Relaxed structures: HfRu2Ge

Films of HfRu2Ge with (110) faces were cut to different thicknesses. Each has the bulk's composition, and bare surfaces. Indices refer to the conventional cell of the ordered crystal (Fm-3m). The in-plane lattice was held at the bulk's, and all atoms relaxed.

The (110) surface of HfRu2Ge (Fm-3m), 4.4 Å film, relaxed in r2SCAN:
8
Lattice="4.3949 0 0 0 6.2153 0 0 0 15.1878" pbc="T T F"
Hf 2.197 3.108 6.395
Ge 2.197 0 6.536
Ru 0 1.405 6.639
Ru 0 4.81 6.639
Ru 2.197 1.702 8.549
Ru 2.197 4.513 8.549
Ge 0 3.108 8.651
Hf 0 0 8.793

The (110) surface of HfRu2Ge (Fm-3m), 4.4 Å film, relaxed in PBEsol:
8
Lattice="4.3756 0 0 0 6.188 0 0 0 15.1878" pbc="T T F"
Hf 2.188 3.094 6.381
Ge 2.188 0 6.529
Ru 0 1.396 6.648
Ru 0 4.792 6.648
Ru 2.188 1.698 8.539
Ru 2.188 4.49 8.539
Ge 0 3.094 8.659
Hf 0 0 8.807

The (110) surface of HfRu2Ge (Fm-3m), 6.6 Å film, relaxed in r2SCAN:
12
Lattice="4.3949 0 0 0 6.2153 0 0 0 17.3756" pbc="T T F"
Ge 2.197 0 6.448
Hf 2.197 3.108 6.446
Ru 0 1.488 6.601
Ru 0 4.728 6.601
Hf 0 0 8.688
Ru 2.197 1.617 8.688
Ge 0 3.108 8.688
Ru 2.197 4.598 8.688
Ru 0 1.488 10.774
Ru 0 4.728 10.774
Ge 2.197 0 10.928
Hf 2.197 3.108 10.929

The (110) surface of HfRu2Ge (Fm-3m), 6.6 Å film, relaxed in PBEsol:
12
Lattice="4.3756 0 0 0 6.188 0 0 0 17.3756" pbc="T T F"
Hf 2.188 3.094 6.441
Ge 2.188 0 6.46
Ru 0 1.477 6.61
Ru 0 4.711 6.61
Hf 0 0 8.688
Ru 2.188 1.615 8.688
Ge 0 3.094 8.688
Ru 2.188 4.573 8.688
Ru 0 1.477 10.766
Ru 0 4.711 10.766
Ge 2.188 0 10.915
Hf 2.188 3.094 10.935

The (110) surface of HfRu2Ge (Fm-3m), 8.8 Å film, relaxed in r2SCAN:
16
Lattice="4.3949 0 0 0 6.2153 0 0 0 19.5634" pbc="T T F"
Ge 2.197 0 6.445
Hf 2.197 3.108 6.421
Ru 0 1.474 6.6
Ru 0 4.742 6.6
Ru 2.197 1.58 8.638
Ge 0 3.108 8.61
Ru 2.197 4.635 8.638
Hf 0 0 8.734
Hf 2.197 3.108 10.83
Ru 0 1.527 10.925
Ru 0 4.688 10.925
Ge 2.197 0 10.953
Ru 2.197 1.634 12.963
Ru 2.197 4.581 12.963
Hf 0 0 13.142
Ge 0 3.108 13.119

The (110) surface of HfRu2Ge (Fm-3m), 8.8 Å film, relaxed in PBEsol:
16
Lattice="4.3756 0 0 0 6.188 0 0 0 19.5634" pbc="T T F"
Hf 2.188 3.094 6.418
Ge 2.188 0 6.455
Ru 0 1.466 6.618
Ru 0 4.722 6.618
Ru 2.188 1.576 8.638
Ge 0 3.094 8.625
Ru 2.188 4.612 8.638
Hf 0 0 8.743
Hf 2.188 3.094 10.82
Ge 2.188 0 10.939
Ru 0 1.518 10.926
Ru 0 4.67 10.926
Ru 2.188 1.628 12.945
Ru 2.188 4.56 12.945
Hf 0 0 13.145
Ge 0 3.094 13.108
